W2GeSi3 (Immm)

The starting structure is that of WSi2 (I4/mmm), with 1/4 of the Si replaced by Ge in one ordered arrangement.

Structure relaxed by r2SCAN in the program VASP. Also run on that structure: the hybrid HSE06 (VASP). Relaxed separately: PBEsol (Quantum ESPRESSO) and the machine-learned potential SevenNet-l3i5.

Computing times, on virtual CPUs of a shared Intel Xeon server
Method | k-points | One run
r2SCAN (VASP) | 8×8×8 | not given
r2SCAN (GPAW) | 8×8×8 | 6.3 min on 8 CPUs
PBEsol (Quantum ESPRESSO) | 8×8×8 | not given
MGGAC (VASP) | 8×8×8 | not given
HSE06 (VASP) | 8×8×8 | not given
SevenNet-l3i5 | n/a | under 1 s on 1 CPU
One run is the wall time to compute the 12-atom cell from scratch, at fixed geometry with those k-points, plus any analysis of its bands, orbitals and charges, which differs between methods. HSE06 (VASP) takes its exact exchange from every second k-point along each axis.

HSE06 tends to make a metal's bands too wide and its moments too large, so a GGA is often nearer to measurement. The density of states is a broadened average over interpolated bands, and can be 20% or more from the value at the Fermi level itself.

The crystal is orthorhombic (Immm). Its primitive cell in POSCAR format:
W2GeSi3
1.0
-2.2927 3.9474 4.5868
2.2927 -3.9474 4.5868
2.2927 3.9474 -4.5868
Si Ge W
6 2 4
Direct
0.8379 0.5 0.3379
0.1621 0.5 0.6621
0.5841 0.7473 0.8368
0.9105 0.7473 0.1632
0.0895 0.2527 0.8368
0.4159 0.2527 0.1632
0.3316 0 0.3316
0.6684 0 0.6684
0 0 0
0.5 0.5 0
0.2459 0.7459 0.5
0.7541 0.2541 0.5

Property | Method and value
Formation energy (eV/atom) | r2SCAN gives −0.178, PBEsol gives −0.324, SevenNet-l3i5 gives −0.240
Volume per atom (Å³) | r2SCAN gives 13.84, PBEsol gives 13.73, SevenNet-l3i5 gives 14.13
Bulk modulus (GPa) | SevenNet-l3i5 gives 220
Density of states within 0.4 eV of E_F (states/eV per atom) | r2SCAN gives 0.13, HSE06 gives 0.08, PBEsol gives 0.16

It has no band gap in r2SCAN, and the states at the Fermi level are mainly W d. It has none in HSE06 either.

At 0 K, SevenNet-l3i5 finds no imaginary vibration at the zone centre.